Monoclinic Sc2Co3Si5 from first principles

The starting structure is Materials Project mp-1189235.

Method
VASP relaxed the atoms and the lattice in PBE, with PBE PAW potentials (Si, Sc_sv, Co), a 520 eV cutoff, Gaussian smearing of 0.1 eV and 4×4×6 k-points along the computed cell's own vectors. The spins are collinear and spin–orbit coupling is left out, so no moment has an orbital part. An atom's moment is the part within a sphere round it, so the atoms' moments needn't add up to the cell's. In a test, a search of spin orders like the one below ended with antiparallel spins for three in four known antiferromagnets, and with parallel ones for seven in eight ferromagnets.

Computing times, on virtual CPUs of a shared server
Method | k-points | Work | Runs | Total CPU time
PBE (VASP) | 4×4×6 | 1 cell of 20 atoms, relaxed | 4 | 3 h
A total includes any relaxation, mostly from another method's geometry, and further runs for band edges, spin states, other properties or references, whose cells and meshes can differ.

The PBE formation energy is against the pure elements, each relaxed by the same method, and has no fitted corrections. In a test on known compounds, such values lay typically 0.05 eV per atom from measured enthalpies, and over 0.18 in one case of ten. It doesn't show whether the crystal is stable against other compounds.

Results
Property | Method and value
Net spin moment of the 20-atom cell | PBE gives 0.51 μB
Formation energy | PBE gives −0.739 eV/atom
Volume | PBE gives 13.81 Å³ per atom

In PBE the state given has parallel spins, and no gap or one of under 0.1 eV. Its spins started with sizes of 2.5 μB on Co. The crystal was first relaxed from a start with parallel spins, and two other patterns of signs were then tried at that geometry. The first state is the one given. The nearest other had no atom with a moment of 0.1 μB or more, with a net moment of 0.00 μB for this cell, and lay 2 meV per atom of Co above it. So small a difference leaves the true order open. The relaxation kept the symmetry of the atoms and their starting spins. Any distortions of under 0.02 Å were then averaged out.

Structure
The crystal is monoclinic (C2/c). Its 20-atom cell in POSCAR format:
Sc2Co3Si5
1.0
5.2187 -5.6151 -0.0046
5.2187 5.6151 -0.0046
-2.5082 0 4.7153
Si Sc Co
10 4 6
Direct
0.2662 0.0756 0.6705
0.9244 0.7338 0.8295
0.7338 0.9244 0.3295
0.0756 0.2662 0.1705
0.7915 0.2085 0.75
0.2085 0.7915 0.25
0.486 0.514 0.75
0.514 0.486 0.25
0.2254 0.7746 0.75
0.7746 0.2254 0.25
0.5911 0.8721 0.7359
0.1279 0.4089 0.7641
0.4089 0.1279 0.2641
0.8721 0.5911 0.2359
0.5451 0.2639 0.8733
0.7361 0.4549 0.6267
0.4549 0.7361 0.1267
0.2639 0.5451 0.3733
0.9983 0.0017 0.75
0.0017 0.9983 0.25

Spin moments in μB, in the same order of atoms:
PBE: 0.00 0.00 0.00 0.00 0.00 0.00 0.00 0.00 0.00 0.00 0.00 0.00 0.00 0.00 0.02 0.02 0.02 0.02 0.24 0.24